Relaxed structures: CaAl2O4

In CaAl2O4, one Al atom in 8 (site 2 of 2) was replaced by Cr or Ag. All runs used one cell of 28 atoms, in which the atoms and the lattice relaxed.

Cr substituting for Al (site 2 of 2) in CaAl2O4 (P21/m), 1 in 8, spin-polarized, relaxed in HSE06:
28
Lattice="-5.572 3.7881 0.007 5.572 3.7881 -0.007 1.3864 -3.7881 -6.9239" pbc="T T T"
O -0.752 -0.947 -6.399
O 2.122 -0.947 -6.385
O 4.863 -0.947 -6.433
O 2.083 2.841 -6.407
Al -3.469 0.942 -6.136
Al 2.103 0.952 -6.143
Al 4.844 0.938 -6.036
Al -0.728 0.956 -6.029
O -2.141 0.947 -4.796
O 0.728 0.942 -4.833
O 3.431 0.947 -4.803
O 0.728 4.74 -4.833
Ca 2.061 -0.947 -3.97
Ca 2.108 2.841 -3.973
Ca -0.692 0.951 -2.959
Ca -0.692 4.731 -2.959
O -2.1 2.841 -2.155
O 0.647 -0.947 -2.093
O 0.716 2.841 -2.145
O 3.539 2.841 -2.123
Al -3.48 2.841 -0.884
Al 2.123 2.841 -0.895
Cr -0.71 2.841 -0.779
Al 4.859 2.841 -0.782
O -0.697 0.914 -0.502
O -3.48 4.736 -0.486
O 2.092 4.734 -0.493
O -0.697 4.768 -0.502

Cr substituting for Al (site 2 of 2) in CaAl2O4 (P21/m), 1 in 8, spin-polarized, relaxed in PBEsol:
28
Lattice="-5.5758 3.7879 0.0067 5.5758 3.7879 -0.0067 1.387 -3.7879 -6.9089" pbc="T T T"
O -0.748 -0.947 -6.379
O 2.121 -0.947 -6.367
O 4.866 -0.947 -6.413
O 2.084 2.841 -6.388
Al -3.473 0.945 -6.118
Al 2.103 0.949 -6.124
Al 4.849 0.939 -6.014
Al -0.727 0.955 -6.007
O -2.145 0.948 -4.77
O 0.73 0.942 -4.806
O 3.431 0.946 -4.777
O 0.73 4.74 -4.806
Ca 2.058 -0.947 -3.956
Ca 2.112 2.841 -3.961
Ca -0.693 0.96 -2.952
Ca -0.693 4.721 -2.952
O -2.094 2.841 -2.165
O 0.709 2.841 -2.155
O 0.647 -0.947 -2.103
O 3.542 2.841 -2.135
Al -3.478 2.841 -0.889
Al 2.121 2.841 -0.901
Cr -0.71 2.841 -0.788
Al 4.862 2.841 -0.79
O -0.7 0.919 -0.508
O -3.481 4.735 -0.493
O 2.095 4.734 -0.5
O -0.7 4.763 -0.508

Cr substituting for Al (site 2 of 2) in CaAl2O4 (P21/m), 1 in 8, spin-polarized, relaxed in r2SCAN:
28
Lattice="-5.5821 3.7844 0.007 5.5821 3.7844 -0.007 1.389 -3.7844 -6.9304" pbc="T T T"
O -0.754 -0.946 -6.401
O 2.127 -0.946 -6.389
O 4.872 -0.946 -6.438
O 2.087 2.838 -6.412
Al -3.475 0.942 -6.141
Al 2.107 0.95 -6.148
Al 4.853 0.937 -6.038
Al -0.729 0.955 -6.031
O -2.145 0.947 -4.8
O 0.73 0.942 -4.836
O 3.438 0.946 -4.807
O 0.73 4.735 -4.836
Ca 2.06 -0.946 -3.97
Ca 2.116 2.838 -3.974
Ca -0.694 0.955 -2.964
Ca -0.694 4.722 -2.964
O -2.107 2.838 -2.162
O 0.719 2.838 -2.152
O 0.648 -0.946 -2.096
O 3.546 2.838 -2.126
Al -3.486 2.838 -0.887
Al 2.127 2.838 -0.899
Cr -0.712 2.838 -0.784
Al 4.868 2.838 -0.785
O -0.698 0.911 -0.502
O -3.486 4.731 -0.488
O 2.096 4.73 -0.495
O -0.698 4.766 -0.502

Ag substituting for Al (site 2 of 2) in CaAl2O4 (P21/m), 1 in 8, relaxed in HSE06:
28
Lattice="-5.5642 3.9761 -0.008 5.5642 3.9761 0.008 1.3658 -3.9761 -6.8502" pbc="T T T"
O -0.777 -0.994 -6.377
O 2.117 -0.994 -6.344
O 4.771 -0.994 -6.292
O 2.133 2.982 -6.29
Al -3.485 0.946 -6.091
Al 2.079 1.042 -6.083
Al 4.829 0.916 -5.98
Al -0.735 1.072 -5.988
O -2.148 0.98 -4.755
O 0.711 0.968 -4.765
O 0.711 4.996 -4.765
O 3.416 1.008 -4.747
Ca 2.011 -0.994 -3.984
Ca 2.142 2.982 -3.954
Ca -0.706 0.938 -2.897
Ca -0.706 5.026 -2.897
O -2.169 2.982 -2.21
O 0.766 2.982 -2.177
O 0.644 -0.994 -2.07
O 3.528 2.982 -2.083
Al -3.503 2.982 -0.873
Ag -0.713 2.982 -0.872
Al 2.133 2.982 -0.853
Al 4.852 2.982 -0.712
O -3.472 4.976 -0.498
O 2.092 4.964 -0.49
O -0.7 0.771 -0.428
O -0.7 5.193 -0.428

Ag substituting for Al (site 2 of 2) in CaAl2O4 (P21/m), 1 in 8, relaxed in PBEsol:
28
Lattice="-5.5775 3.9657 -0.0134 5.5775 3.9657 0.0134 1.3624 -3.9657 -6.8437" pbc="T T T"
O -0.792 -0.991 -6.361
O 2.128 -0.991 -6.322
O 4.776 -0.991 -6.276
O 2.132 2.974 -6.278
Al -3.499 0.951 -6.084
Al 2.078 1.032 -6.071
Al 4.835 0.923 -5.962
Al -0.742 1.06 -5.975
O -2.161 0.972 -4.738
O 0.708 0.96 -4.745
O 3.416 1.011 -4.725
O 0.708 4.989 -4.745
Ca 1.999 -0.991 -3.969
Ca 2.15 2.974 -3.948
Ca -0.716 0.945 -2.899
Ca -0.716 5.003 -2.899
O -2.18 2.974 -2.238
O 0.771 2.974 -2.193
O 0.639 -0.991 -2.082
O 3.541 2.974 -2.095
Al -3.511 2.974 -0.888
Ag -0.713 2.974 -0.88
Al 2.14 2.974 -0.859
Al 4.864 2.974 -0.714
O -3.478 4.962 -0.51
O 2.099 4.952 -0.496
O -0.701 0.778 -0.431
O -0.701 5.17 -0.431

Ag substituting for Al (site 2 of 2) in CaAl2O4 (P21/m), 1 in 8, relaxed in r2SCAN:
28
Lattice="-5.5793 3.9621 -0.0128 5.5793 3.9621 0.0128 1.3637 -3.9621 -6.8647" pbc="T T T"
O -0.793 -0.991 -6.385
O 2.13 -0.991 -6.347
O 4.779 -0.991 -6.302
O 2.135 2.972 -6.304
Al -3.499 0.947 -6.107
Al 2.08 1.034 -6.094
Al 4.838 0.916 -5.984
Al -0.741 1.065 -5.997
O -2.159 0.974 -4.768
O 0.708 0.964 -4.773
O 3.42 1.007 -4.755
O 0.708 4.979 -4.773
Ca 1.999 -0.991 -3.986
Ca 2.153 2.972 -3.962
Ca -0.716 0.946 -2.906
Ca -0.716 4.997 -2.906
O -2.189 2.972 -2.233
O 0.778 2.972 -2.19
O 0.64 -0.991 -2.073
O 3.54 2.972 -2.084
Al -3.514 2.972 -0.885
Ag -0.715 2.972 -0.881
Al 2.141 2.972 -0.856
Al 4.866 2.972 -0.712
O 2.099 4.947 -0.491
O -3.48 4.958 -0.504
O -0.7 0.773 -0.425
O -0.7 5.17 -0.425
